Relaxed structures from a DFT study of Hf on Al's site in MgAl2O4 (Fd-3m)

They can include metastable forms and reference structures, such as a clean host or a free molecule. Learned potentials proposed many of the starting structures, and made any amorphous part.

A periodic cell (Al23HfMg12O48, charge +1), relaxed in r2SCAN:
84
Lattice="-8.0847 -4.0424 4.0424 -4.0424 4.0424 8.0847 -4.0424 8.0847 -4.0424" pbc="T T T"
Al -4.012 6.127 -1.95
O -5.923 6.164 -1.922
O -9.968 3.955 -0.109
O -4.152 6.189 -0.074
O -5.962 7.961 -0.112
Al -2.021 2.023 0.007
Al -8.056 4.043 -0.026
Al -6.062 6.062 -0.001
O -3.926 1.906 0.115
O -6.16 4.164 0.113
O -7.971 5.939 0.075
Mg -7.062 1.007 1.015
Mg -11.135 5.04 0.99
Mg -7.05 9.122 0.966
O -3.927 0.106 1.911
O -10.198 1.926 1.927
O -2.133 1.909 1.914
O -7.974 4.13 1.884
O -6.2 5.963 1.92
Al -2.022 0.003 2.02
Al -4.041 2.022 2.022
Al -6.058 4.039 2.023
Al -8.112 5.997 1.952
O -8.222 7.945 2.008
O -8.174 -0.104 2.147
Al -10.042 0.025 2.085
O -5.949 2.133 2.127
O -4.153 3.939 2.13
O -10.01 6.16 2.115
O -12.234 3.953 2.157
Mg -5.055 -1.007 3.021
Mg -5.007 7.047 3.01
Mg -9.073 3.045 3.052
O -8.201 -1.916 3.925
O -4.155 2.134 3.928
O -5.949 3.927 3.932
O -8.226 6.048 3.897
O -10.118 7.945 3.9
O -9.978 -0.103 3.952
Al -8.082 0 4.043
Al -6.06 2.02 4.036
Al -4.036 4.041 4.038
Al -10.173 6 4.014
Hf -8.081 8.085 4.042
O -6.186 0.104 4.132
Al -12.151 4.042 4.068
O -7.965 1.916 4.159
O -10.24 4.132 4.151
O -12.05 5.939 4.153
O -6.047 8.226 4.181
O -7.94 10.12 4.186
Mg -11.11 1.007 5.063
Mg -7.049 5.014 5.075
Mg -11.158 9.123 5.074
O -7.993 0.103 5.939
O -10.203 5.965 5.924
Al -6.125 -0.024 6.001
O -6.163 1.888 5.963
O -12.012 4.166 5.965
O -3.93 4.158 5.95
Al -8.09 2.019 6.065
Al -10.102 4.04 6.067
Al -12.125 6.065 6.063
O -7.942 8.224 6.077
O -9.998 2.134 6.176
O -8.193 3.927 6.176
O -14.046 6.163 6.202
O -5.96 6.198 6.165
O -12.238 7.963 6.162
Mg -9.105 -1.007 7.07
Mg -5.073 3.071 7.052
Mg -9.114 7.047 7.118
O -8.197 2.135 7.97
O -9.996 3.938 7.971
O -12.199 6.188 7.972
Al -10.103 2.021 8.085
Al -8.088 4.042 8.088
Al -14.075 6.129 8.113
O -10.214 0.105 8.198
O -12.01 1.907 8.199
O -6.176 4.158 8.196
O -10.21 1.909 9.992
Al -10.106 0.003 10.102
Al -12.118 2.023 10.104

A periodic cell (Al23HfMg12O48, charge -1), relaxed in r2SCAN:
84
Lattice="-8.0847 -4.0424 4.0424 -4.0424 4.0424 8.0847 -4.0424 8.0847 -4.0424" pbc="T T T"
O -5.935 6.2 -1.915
Al -3.956 6.198 -1.936
O -3.799 4.416 -1.832
O -9.946 3.96 -0.138
Al -8.02 4.009 -0.073
O -6.005 7.981 -0.098
Al -1.997 2.029 0.018
O -6.109 4.131 0.048
O -7.958 5.9 0.018
Al -6.05 6.05 -0.021
O -4.168 6.252 -0.041
O -3.916 1.923 0.124
Mg -7.067 1.039 1.011
Mg -11.149 4.986 0.97
Mg -7.113 9.089 1.039
O -7.939 4.091 1.792
O -3.941 0.125 1.916
O -2.135 1.922 1.926
O -6.185 5.94 1.877
Al -8.152 5.975 1.882
Al -2.036 0.012 2.04
O -10.086 2.013 1.955
Al -4.04 2.04 2.024
Al -6.051 4.047 1.992
O -8.251 7.834 1.969
Al -10.028 0.074 2.123
O -5.941 2.147 2.142
O -4.145 3.951 2.14
O -10.104 6.141 2.061
O -8.139 -0.087 2.173
O -12.259 4 2.197
Mg -5.054 -0.998 3.035
Mg -5.06 7.037 3.037
Mg -9.012 3.141 3.082
O -8.307 5.847 3.67
O -4.155 2.154 3.945
O -5.971 3.976 3.947
O -10.125 7.902 3.895
O -8.165 -1.905 3.956
O -9.932 -0.094 4
Al -10.17 5.968 4
Al -8.057 0.015 4.065
O -6.177 0.136 4.137
Al -6.061 2.06 4.059
Al -12.189 4.06 4.1
Al -4.056 4.061 4.055
O -7.955 1.944 4.176
O -10.286 4.102 4.177
O -12.071 5.932 4.168
Hf -8.074 7.939 4.185
O -6.025 8.247 4.234
O -7.902 10.177 4.287
Mg -11.124 1.025 5.036
Mg -7.142 5.189 5.092
Mg -11.117 9.111 5.067
Al -6.085 -0.042 6.024
O -7.978 0.132 5.954
O -6.151 1.903 5.973
O -12.062 4.141 5.988
O -3.919 4.154 5.967
O -10.281 5.904 5.96
Al -8.073 2.038 6.075
Al -10.13 4.035 6.081
Al -12.148 6.044 6.066
O -12.235 7.954 6.128
Al -14.141 8.08 6.056
O -9.999 2.129 6.189
O -8.2 3.933 6.183
O -14.058 6.17 6.19
O -5.877 6.187 6.231
Mg -8.995 7.043 6.932
Mg -9.088 -1 7.072
Mg -5.035 3.032 7.099
O -12.212 6.179 7.947
O -8.187 2.142 7.986
O -9.996 3.932 7.993
Al -10.1 2.025 8.092
Al -8.082 4.063 8.086
Al -14.103 6.124 8.135
O -10.216 0.114 8.194
O -12.008 1.919 8.213
O -6.165 4.159 8.213
O -10.201 1.913 9.997
Al -12.104 2.031 10.132

A periodic cell (Al23HfMg12O48, charge -1, atomic moments summing to 1.3 μB), relaxed in r2SCAN:
84
Lattice="-8.0847 -4.0424 4.0424 -4.0424 4.0424 8.0847 -4.0424 8.0847 -4.0424" pbc="T T T"
Al -3.982 6.15 -1.968
O -5.94 6.177 -1.937
O -9.953 3.971 -0.147
Al -8.03 4.027 -0.081
O -4.189 6.213 -0.069
O -6.013 7.964 -0.115
Al -2.005 2.037 0.009
O -6.125 4.132 0.038
O -7.966 5.911 0.029
Al -6.064 6.041 -0.032
O -3.92 1.921 0.11
Mg -7.085 1.037 0.997
Mg -11.16 4.984 0.965
Mg -7.098 9.089 1.022
O -7.94 4.077 1.787
O -3.941 0.117 1.903
O -2.138 1.916 1.915
O -6.19 5.916 1.857
Al -8.145 5.96 1.917
Al -2.037 0 2.022
O -10.13 2.043 1.994
Al -4.04 2.03 2.017
Al -6.053 4.032 1.979
O -10.097 6.142 2.027
O -8.232 7.854 2.004
Al -10.126 8.036 1.999
Al -9.995 0.116 2.13
O -5.938 2.132 2.129
O -4.145 3.941 2.127
O -8.122 -0.082 2.193
O -12.272 3.971 2.171
Mg -5.059 -1.003 3.028
Mg -9.02 3.168 3.105
Mg -5.142 7.039 3.084
O -8.411 5.743 3.713
O -8.179 -1.908 3.946
O -4.149 2.144 3.936
O -5.957 3.946 3.93
O -10.121 7.853 3.893
O -9.932 -0.082 4.002
Al -4.053 4.06 4.042
Al -10.207 5.96 3.981
Al -8.05 0.012 4.075
O -6.167 0.13 4.148
Al -6.054 2.042 4.054
Al -12.206 4.027 4.095
O -7.948 1.945 4.177
O -10.337 4.077 4.185
O -12.096 5.911 4.158
Hf -7.975 7.873 4.15
O -7.888 10.136 4.237
O -5.917 8.366 4.285
Mg -11.129 1.037 5.04
Mg -7.092 5.158 5.033
Mg -11.103 9.088 5.027
O -10.268 5.915 5.935
O -7.977 0.13 5.958
O -6.144 1.892 5.981
O -12.087 4.132 5.999
O -3.929 4.16 5.957
Al -8.071 2.042 6.071
Al -10.146 4.032 6.072
Al -12.156 6.041 6.061
O -12.24 7.964 6.112
O -9.996 2.132 6.187
O -8.195 3.946 6.168
O -14.062 6.177 6.184
O -5.905 6.217 6.219
O -7.839 8.367 6.207
Mg -9.041 7.039 6.982
Mg -9.097 -1.003 7.066
Mg -5.03 3.032 7.095
O -12.194 6.213 7.936
O -8.189 2.144 7.976
O -9.998 3.94 7.98
Al -10.108 2.03 8.085
Al -8.083 4.059 8.072
Al -14.093 6.15 8.143
O -10.222 0.117 8.184
O -12.015 1.921 8.205
O -6.168 4.161 8.196
O -10.21 1.916 9.987
Al -10.103 0 10.088
Al -12.116 2.036 10.12

A periodic cell (Al23HfMg12O48, charge -3, atomic moments summing to 1.2 μB), relaxed in r2SCAN:
84
Lattice="-8.0847 -4.0424 4.0424 -4.0424 4.0424 8.0847 -4.0424 8.0847 -4.0424" pbc="T T T"
O -5.938 6.196 -1.93
Al -3.936 6.178 -1.944
O -3.681 4.415 -1.765
O -9.931 3.987 -0.171
Al -7.999 4.026 -0.111
O -6.041 7.969 -0.107
Al -1.985 2.026 0.023
O -6.094 4.113 -0.01
O -7.953 5.899 -0.002
Al -6.056 6.026 -0.047
O -4.201 6.241 -0.048
O -3.916 1.922 0.11
Mg -7.107 1.038 0.988
Mg -11.16 4.93 0.963
Mg -7.118 9.067 1.072
O -7.905 4.07 1.745
O -6.171 5.884 1.807
O -3.947 0.119 1.903
O -2.136 1.914 1.924
Al -6.04 4.029 1.946
Al -8.141 5.968 1.903
O -8.314 7.828 1.92
Al -2.043 -0.004 2.037
Al -4.041 2.03 2.008
O -10.096 2.171 2.02
O -10.121 6.105 1.982
Al -9.991 0.091 2.128
O -5.935 2.129 2.118
O -4.132 3.934 2.12
O -8.098 -0.096 2.211
O -12.292 3.993 2.199
Mg -5.057 -1.005 3.035
Mg -8.986 3.289 3.139
Mg -5.283 7.036 3.153
O -8.469 5.653 3.657
O -10.227 7.818 3.778
O -4.148 2.142 3.936
O -5.959 3.952 3.92
O -8.143 -1.918 3.975
O -9.899 -0.099 4.024
Al -6.062 2.058 4.049
Al -4.062 4.065 4.039
Al -10.221 5.967 4.002
Al -8.048 0.016 4.068
O -6.183 0.147 4.118
Al -12.239 4.029 4.131
O -7.956 1.967 4.164
O -10.382 4.066 4.223
O -12.128 5.896 4.176
Hf -7.997 7.865 4.172
O -7.87 10.192 4.267
Mg -11.133 1.033 5.003
Mg -7.11 5.277 5.034
Mg -11.025 9.046 5.019
O -7.998 0.144 5.927
Al -6.102 -0.08 6.008
O -6.155 1.907 5.961
O -12.147 4.103 6.035
O -3.911 4.141 5.957
O -10.336 5.862 5.974
Al -14.13 8.073 6.039
Al -8.07 2.049 6.063
Al -10.182 4.019 6.09
Al -12.18 6.017 6.077
O -12.235 7.96 6.087
O -10.004 2.119 6.19
O -8.204 3.939 6.169
O -14.066 6.183 6.19
O -5.831 6.158 6.284
Mg -8.981 7.047 6.826
Mg -9.076 -1.001 7.063
Mg -5.031 3.015 7.095
O -12.185 6.233 7.932
O -8.177 2.131 7.981
O -10 3.922 7.997
Al -10.106 2.02 8.084
Al -8.081 4.062 8.062
O -10.22 0.111 8.176
O -12.011 1.919 8.209
O -6.165 4.147 8.213
Al -14.08 6.174 8.19
O -13.928 4.4 8.42
O -10.198 1.907 9.986
Al -12.095 2.022 10.138

A periodic cell (Al23HfMg12O48, charge -2, atomic moments summing to 0.6 μB), relaxed in r2SCAN:
84
Lattice="-8.0847 -4.0424 4.0424 -4.0424 4.0424 8.0847 -4.0424 8.0847 -4.0424" pbc="T T T"
Al -3.953 6.17 -1.956
O -5.937 6.187 -1.937
O -3.746 4.375 -1.835
O -9.937 3.986 -0.152
Al -8.008 4.028 -0.097
O -4.192 6.227 -0.062
O -6.026 7.966 -0.109
Al -1.989 2.04 0.023
O -6.104 4.117 0.003
O -7.956 5.907 0.014
Al -6.055 6.03 -0.043
O -3.913 1.927 0.117
Mg -7.094 1.047 0.997
Mg -11.158 4.965 0.97
Mg -7.105 9.081 1.049
O -7.914 4.071 1.761
O -6.168 5.892 1.821
O -3.941 0.122 1.909
O -2.134 1.919 1.926
Al -8.135 5.962 1.912
Al -2.038 0 2.033
Al -4.036 2.034 2.02
O -10.101 2.104 2.026
Al -6.04 4.031 1.961
O -10.115 6.139 2.01
O -8.262 7.839 1.973
Al -10.128 8.027 1.999
Al -9.986 0.129 2.141
O -5.931 2.134 2.13
O -4.133 3.94 2.13
O -8.105 -0.077 2.211
O -12.279 3.986 2.191
Mg -5.056 -0.997 3.04
Mg -8.993 3.246 3.135
Mg -5.223 7.032 3.131
O -8.451 5.673 3.677
O -4.144 2.148 3.944
O -5.954 3.953 3.93
O -10.155 7.838 3.864
O -8.155 -1.899 3.973
O -9.916 -0.077 4.022
Al -4.056 4.069 4.048
Al -10.215 5.962 3.994
Al -8.045 0.023 4.083
O -6.168 0.147 4.145
Al -6.053 2.056 4.06
Al -12.224 4.028 4.119
O -7.946 1.964 4.181
O -10.366 4.07 4.213
O -12.113 5.907 4.171
Hf -7.964 7.856 4.164
O -7.867 10.182 4.26
Mg -11.13 1.047 5.034
Mg -7.096 5.233 5.032
Mg -11.078 9.081 5.023
O -7.982 0.146 5.959
O -6.143 1.903 5.985
O -12.124 4.117 6.023
O -3.917 4.16 5.964
O -10.307 5.892 5.96
Al -8.067 2.056 6.075
Al -10.166 4.031 6.088
Al -12.171 6.029 6.073
O -12.237 7.966 6.101
O -9.997 2.134 6.197
O -8.197 3.953 6.174
O -14.065 6.187 6.19
O -5.859 6.194 6.269
Mg -8.997 7.032 6.905
Mg -9.088 -0.997 7.071
Mg -5.024 3.031 7.104
O -12.189 6.227 7.935
O -8.183 2.148 7.984
O -9.998 3.94 7.994
Al -10.108 2.034 8.092
Al -8.079 4.069 8.072
O -10.218 0.122 8.186
O -12.011 1.927 8.215
O -6.163 4.16 8.211
Al -14.084 6.17 8.174
O -13.963 4.375 8.382
O -10.202 1.919 9.994
Al -10.094 0 10.09
Al -12.105 2.039 10.138

A periodic cell (Al23HfMg12O48, charge -2, atomic moments summing to 1.8 μB), relaxed in r2SCAN:
84
Lattice="-8.0847 -4.0424 4.0424 -4.0424 4.0424 8.0847 -4.0424 8.0847 -4.0424" pbc="T T T"
Al -3.954 6.154 -1.952
O -5.933 6.18 -1.933
O -3.712 4.369 -1.791
O -9.947 3.976 -0.152
Al -8.016 4.034 -0.089
O -4.191 6.234 -0.054
O -6.023 7.968 -0.112
Al -1.99 2.036 0.024
O -6.109 4.126 0.015
O -7.959 5.911 0.017
Al -6.055 6.036 -0.037
O -3.916 1.926 0.112
Mg -7.102 1.039 0.999
Mg -11.152 4.963 0.975
Mg -7.105 9.076 1.052
O -7.923 4.086 1.774
O -6.174 5.901 1.83
O -3.943 0.121 1.907
O -2.136 1.915 1.925
Al -8.134 5.982 1.917
Al -2.037 -0.003 2.031
Al -4.04 2.034 2.017
O -10.112 2.12 2.015
Al -6.045 4.035 1.965
O -10.105 6.124 2.022
O -8.291 7.856 1.954
Al -9.984 0.115 2.143
O -5.937 2.135 2.128
O -4.136 3.941 2.127
O -8.098 -0.087 2.223
O -12.28 3.976 2.181
Mg -5.06 -0.996 3.039
Mg -9.001 3.233 3.127
Mg -5.22 7.053 3.121
O -8.426 5.721 3.702
O -10.175 7.856 3.835
O -4.146 2.148 3.941
O -5.955 3.955 3.929
O -8.156 -1.913 3.971
O -9.904 -0.087 4.029
Al -4.056 4.068 4.044
Al -10.211 5.982 3.994
Al -8.044 0.016 4.084
O -6.175 0.145 4.142
Al -6.056 2.054 4.057
Al -12.216 4.034 4.112
O -7.95 1.964 4.177
O -10.353 4.086 4.205
O -12.111 5.911 4.168
Hf -7.959 7.846 4.169
O -7.881 10.128 4.247
Mg -11.129 1.039 5.025
Mg -7.083 5.211 5.045
Mg -11.075 9.076 5.023
Al -6.089 -0.052 6.038
O -7.985 0.145 5.952
O -6.151 1.913 5.977
O -12.113 4.126 6.018
O -3.919 4.155 5.963
O -10.298 5.9 5.953
Al -8.07 2.054 6.072
Al -10.163 4.035 6.083
Al -12.165 6.036 6.072
O -12.24 7.968 6.104
O -10 2.135 6.191
O -8.198 3.955 6.172
O -14.061 6.18 6.195
O -5.863 6.191 6.264
Mg -9.007 7.053 6.907
Mg -9.089 -0.996 7.067
Mg -5.024 3.023 7.103
O -12.181 6.234 7.937
O -8.186 2.148 7.982
O -10 3.94 7.991
Al -10.11 2.033 8.088
Al -8.083 4.068 8.072
O -10.221 0.121 8.185
O -12.016 1.926 8.212
O -6.164 4.155 8.208
Al -14.08 6.154 8.174
O -13.92 4.369 8.414
O -10.203 1.915 9.992
Al -10.096 -0.003 10.09
Al -12.104 2.036 10.138

A periodic cell (Al23HfMg12O48, atomic moments summing to 0.7 μB), relaxed in r2SCAN:
84
Lattice="-8.0847 -4.0424 4.0424 -4.0424 4.0424 8.0847 -4.0424 8.0847 -4.0424" pbc="T T T"
O -5.933 6.189 -1.907
Al -3.985 6.163 -1.929
O -9.957 3.963 -0.122
O -5.981 7.98 -0.095
Al -2.012 2.03 0.01
Al -8.043 4.032 -0.041
O -7.963 5.918 0.047
Al -6.058 6.065 -0.001
O -4.159 6.23 -0.042
O -3.922 1.917 0.115
O -6.14 4.154 0.09
Mg -7.067 1.023 1.017
Mg -11.148 5.012 0.98
Mg -7.088 9.102 1.018
O -7.956 4.105 1.844
O -3.932 0.116 1.915
O -2.133 1.918 1.918
Al -8.13 5.981 1.925
O -6.186 5.951 1.906
Al -2.026 0.011 2.037
O -10.135 1.97 1.951
Al -4.038 2.03 2.025
Al -6.053 4.044 2.009
O -8.244 7.857 1.954
Al -10.044 0.061 2.107
O -5.942 2.139 2.135
O -4.146 3.943 2.135
O -10.062 6.141 2.09
O -8.164 -0.096 2.159
O -12.246 3.985 2.188
Mg -5.053 -1.005 3.03
Mg -5.028 7.051 3.021
Mg -9.043 3.09 3.072
O -8.258 5.923 3.776
O -8.191 -1.913 3.934
O -4.151 2.142 3.938
O -5.95 3.942 3.936
O -10.132 7.926 3.899
O -9.956 -0.096 3.98
Al -6.057 2.032 4.048
Al -4.039 4.049 4.046
Al -10.161 5.987 4
Al -8.071 0.007 4.054
O -6.185 0.115 4.13
Al -12.164 4.059 4.088
Hf -8.077 8.037 4.101
O -7.957 1.93 4.17
O -10.257 4.121 4.168
O -12.051 5.942 4.169
O -6.022 8.24 4.211
O -7.914 10.189 4.276
Mg -11.113 1.021 5.057
Mg -7.077 5.067 5.064
Mg -11.135 9.123 5.074
O -7.984 0.117 5.947
O -10.211 5.95 5.936
Al -6.1 -0.038 6.009
O -6.152 1.894 5.968
O -12.023 4.167 5.982
O -3.929 4.16 5.958
Al -8.076 2.028 6.072
Al -10.107 4.044 6.074
Al -12.127 6.064 6.067
O -12.231 7.964 6.15
O -9.993 2.137 6.186
O -8.189 3.937 6.181
O -14.049 6.173 6.199
O -5.948 6.204 6.184
O -7.895 8.36 6.205
Mg -9.093 -1.005 7.075
Mg -5.045 3.045 7.085
Mg -9.067 7.069 7.058
O -8.19 2.141 7.979
O -9.993 3.941 7.982
O -12.201 6.189 7.96
Al -10.101 2.027 8.09
Al -8.082 4.052 8.091
Al -14.093 6.133 8.129
O -10.212 0.113 8.198
O -12.011 1.914 8.205
O -6.169 4.163 8.204
O -10.21 1.914 9.994
Al -10.101 0.003 10.105
Al -12.121 2.031 10.115

A periodic cell (Al51HfMg26O104, charge +1), relaxed in r2SCAN:
182
Lattice="12.1271 4.0424 0 4.0424 0 12.1271 0 -12.1271 4.0424" pbc="T T T"
Mg 9.096 1.006 1.008
O 1.908 -2.129 1.915
O 9.993 -2.127 1.913
O 4.145 0.079 1.887
O 12.234 0.119 1.922
Al 2.021 -4.036 2.027
Al 8.085 -2.018 2.019
Al 6.065 -0.01 2.018
Al 12.122 2.025 2.027
O 3.934 -4.147 2.134
O 6.176 -1.914 2.13
O 7.972 -0.104 2.132
O 10.206 2.129 2.132
Mg 7.081 -5.045 3.029
Mg 3.031 -1.023 3.033
Mg 11.112 -1.006 3.032
O 6.18 -8.205 3.934
O 12.007 -5.953 3.922
O 3.928 -5.947 3.932
O 2.133 -4.151 3.941
O 10.202 -4.152 3.92
O 7.975 -1.912 3.93
O 6.176 -0.114 3.927
O 12.003 2.124 3.936
Al 8.09 -8.089 4.039
Al 2.017 -6.06 4.032
Al 10.099 -6.065 4.034
Al 4.044 -4.036 4.04
Al 12.1 -4.037 4.014
Al 6.068 -2.025 4.04
Al 8.087 -0.007 4.045
Al 10.099 2.012 4.043
O 4.146 -10.242 4.123
O 1.886 -7.98 4.119
O 9.996 -7.975 4.149
O 12.236 -2.125 4.148
O 1.883 0.079 4.148
O 8.187 -6.175 4.152
O 5.956 -3.937 4.156
O 4.157 -2.129 4.154
O 9.992 0.106 4.156
O 8.192 1.904 4.163
Mg 0.984 -11.143 5.026
Mg 5.081 -7.048 5.008
Mg 9.098 -3.028 5.048
Mg 13.132 1.015 5.049
Mg 5.08 0.965 5.081
O 8.195 -7.969 5.948
O 9.996 -6.175 5.946
O 12.206 -3.938 5.925
Al 4.012 -10.181 5.99
O 5.925 -10.212 5.961
O 3.899 -8.228 6.048
Al 1.946 -8.115 5.987
O 1.917 -6.202 5.956
O 4.162 -3.928 5.952
O 5.956 -2.124 5.953
O 8.188 0.111 5.956
O 9.998 1.908 5.957
Al 10.104 -8.088 6.06
Al 8.095 -6.059 6.059
Al 6.072 -4.03 6.062
Al 4.043 -2.021 6.064
Al 12.117 -2.018 6.056
Al 10.106 0 6.064
Al 8.096 2.017 6.072
Al 14.14 4.03 6.065
O 2.11 -10.016 6.153
O 12.008 -8.198 6.179
O 6.17 -5.957 6.202
O 7.979 -4.151 6.166
O 2.129 -1.918 6.175
O 10.215 -1.908 6.171
O 3.924 -0.114 6.176
O 12.024 -0.111 6.171
Mg 7.12 -9.123 7.049
Mg 3.006 -5.008 7.047
Mg 11.105 -5.055 7.069
Mg 7.08 -1.014 7.079
O 3.898 -10.123 7.942
O 2.004 -8.229 7.94
O 10.199 -8.205 7.975
O 8.008 -5.929 7.979
O 6.202 -4.122 7.98
O 3.928 -1.913 7.974
O 12.02 -1.904 7.965
O 10.22 -0.106 7.972
Al 1.945 -10.181 8.055
Hf 4.043 -8.085 8.085
Al 12.097 -8.108 8.093
Al 6.14 -5.989 8.115
Al 8.114 -4.019 8.077
Al 10.113 -2.012 8.085
Al 4.041 -0.006 8.088
Al 12.126 0.007 8.082
Al 14.145 2.026 8.087
O 6.081 -7.941 8.229
O 12.204 -6.199 8.191
O 4.187 -6.048 8.228
O 10.012 -3.922 8.195
O 8.209 -2.124 8.192
O 5.953 0.109 8.187
O 14.037 0.115 8.201
O 12.238 1.912 8.197
Mg 9.107 -7.072 9.101
Mg 5.055 -3.019 9.095
Mg 13.093 -3.004 9.121
Mg 9.1 1.006 9.095
O 12.233 -7.976 10.004
O 5.976 -6.154 10.017
O 14.042 -6.17 9.969
O 8.204 -3.929 9.991
O 10.006 -2.129 9.995
O 4.151 0.105 9.994
O 12.242 0.104 9.995
O 14.037 1.915 9.997
O 4.186 -7.942 10.123
Al 12.117 -6.068 10.111
Al 10.108 -4.04 10.11
Al 8.09 -2.024 10.101
Al 6.063 -0.006 10.101
Al 14.149 0.011 10.109
Al 12.128 2.018 10.108
O 6.168 -9.968 10.214
O 8.006 -8.189 10.246
Al 6.139 -8.055 10.183
Al 4.073 -5.989 10.18
O 10.216 -5.952 10.224
O 12.017 -4.158 10.221
O 3.941 -4.121 10.241
O 6.178 -1.913 10.214
O 14.288 -1.915 10.209
O 7.978 -0.118 10.206
O 10.22 2.127 10.215
Mg 11.115 -9.1 11.122
Mg 7.101 -5.027 11.144
Mg 11.117 -1.006 11.118
Mg 15.157 3.031 11.116
Mg 3.004 -9.122 11.162
O 7.976 -10.002 12.022
O 14.256 -8.19 12.014
O 12.025 -5.952 12.018
O 3.939 -5.928 12.047
O 10.216 -4.152 12.02
O 7.978 -1.923 12.009
O 6.176 -0.117 12.01
O 14.254 -0.11 12.015
O 12.015 2.127 12.023
Al 6.068 -10.11 12.139
O 6.199 -8.189 12.052
Al 10.113 -6.062 12.136
Al 12.122 -4.039 12.13
Al 6.064 -2.021 12.128
Al 14.147 -2.014 12.137
Al 8.091 -0.025 12.102
Al 10.109 2.014 12.118
O 4.157 -10.223 12.238
Al 8.111 -8.09 12.156
O 10.009 -7.975 12.25
O 8.204 -6.174 12.248
Al 4.037 -4.017 12.152
O 5.952 -3.926 12.245
O 14.033 -3.923 12.236
O 4.15 -2.12 12.246
O 12.24 -2.127 12.231
O 10.001 0.11 12.239
Mg 13.131 -7.082 13.141
Mg 9.098 -3.031 13.139
Mg 5.055 -7.07 13.151
O 5.95 -10.223 14.039
O 10.003 -6.173 14.049
O 12.234 -3.927 14.034
Al 4.037 -10.112 14.146
O 8.207 -7.973 14.053
Al 14.138 -4.042 14.143
O 3.92 -8.196 14.244
Al 10.116 -8.086 14.154
Al 8.09 -6.058 14.151
O 14.252 -5.955 14.248
O 12.021 -8.2 14.263
O 6.177 -5.946 14.258
Mg 7.073 -9.1 15.146

A periodic cell (Al23HfMg12O48, charge +1), relaxed in HSE06:
84
Lattice="-8.0847 -4.0424 4.0424 -4.0424 4.0424 8.0847 -4.0424 8.0847 -4.0424" pbc="T T T"
Al -4.011 6.136 -1.947
O -5.923 6.165 -1.919
O -9.968 3.954 -0.112
O -4.154 6.19 -0.075
O -5.96 7.963 -0.115
Al -2.021 2.02 0.007
Al -8.059 4.042 -0.023
Al -6.062 6.065 0.002
O -3.926 1.908 0.115
O -6.163 4.167 0.113
O -7.969 5.935 0.074
Mg -7.061 1.008 1.014
Mg -11.137 5.038 0.988
Mg -7.05 9.123 0.962
O -3.929 0.103 1.912
O -10.196 1.927 1.929
O -2.133 1.911 1.914
O -7.971 4.13 1.885
Al -8.112 5.992 1.946
O -6.2 5.961 1.921
Al -2.024 0.005 2.017
Al -4.04 2.019 2.02
Al -6.057 4.038 2.023
O -8.228 7.939 1.993
O -8.169 -0.105 2.147
Al -10.033 0.027 2.092
O -5.946 2.133 2.128
O -4.153 3.935 2.132
O -10.011 6.157 2.113
O -12.237 3.956 2.157
Mg -5.056 -1.008 3.023
Mg -5.003 7.047 3.009
Mg -9.071 3.046 3.054
O -8.202 -1.916 3.923
O -4.155 2.137 3.925
O -5.947 3.927 3.931
O -8.231 6.036 3.894
O -10.131 7.938 3.897
O -9.978 -0.106 3.955
Al -8.084 -0.001 4.041
Al -6.06 2.021 4.035
Al -4.036 4.044 4.038
Al -10.18 5.992 4.012
Hf -8.082 8.085 4.04
O -6.19 0.106 4.131
Al -12.148 4.042 4.065
O -7.964 1.914 4.162
O -10.24 4.129 4.154
O -12.052 5.936 4.156
O -6.034 8.231 4.189
O -7.935 10.133 4.19
Mg -11.111 1.008 5.065
Mg -7.048 5.01 5.076
Mg -11.162 9.123 5.074
O -7.995 0.107 5.935
O -3.93 4.157 5.95
O -10.205 5.962 5.924
Al -6.131 -0.028 5.996
O -6.164 1.884 5.96
O -12.011 4.166 5.961
Al -8.089 2.023 6.066
Al -10.102 4.037 6.069
Al -12.125 6.063 6.063
O -7.935 8.232 6.092
O -9.996 2.132 6.178
O -8.194 3.928 6.178
O -14.046 6.167 6.202
O -5.96 6.2 6.166
O -12.239 7.961 6.165
Mg -5.075 3.073 7.05
Mg -9.103 -1.007 7.069
Mg -9.115 7.047 7.121
O -8.2 2.136 7.97
O -9.992 3.938 7.972
O -12.198 6.191 7.971
Al -10.105 2.021 8.085
Al -8.085 4.043 8.09
Al -14.07 6.134 8.114
O -10.214 0.105 8.197
O -12.01 1.908 8.2
O -6.174 4.157 8.194
O -10.212 1.911 9.991
Al -10.106 0.007 10.1
Al -12.119 2.021 10.104
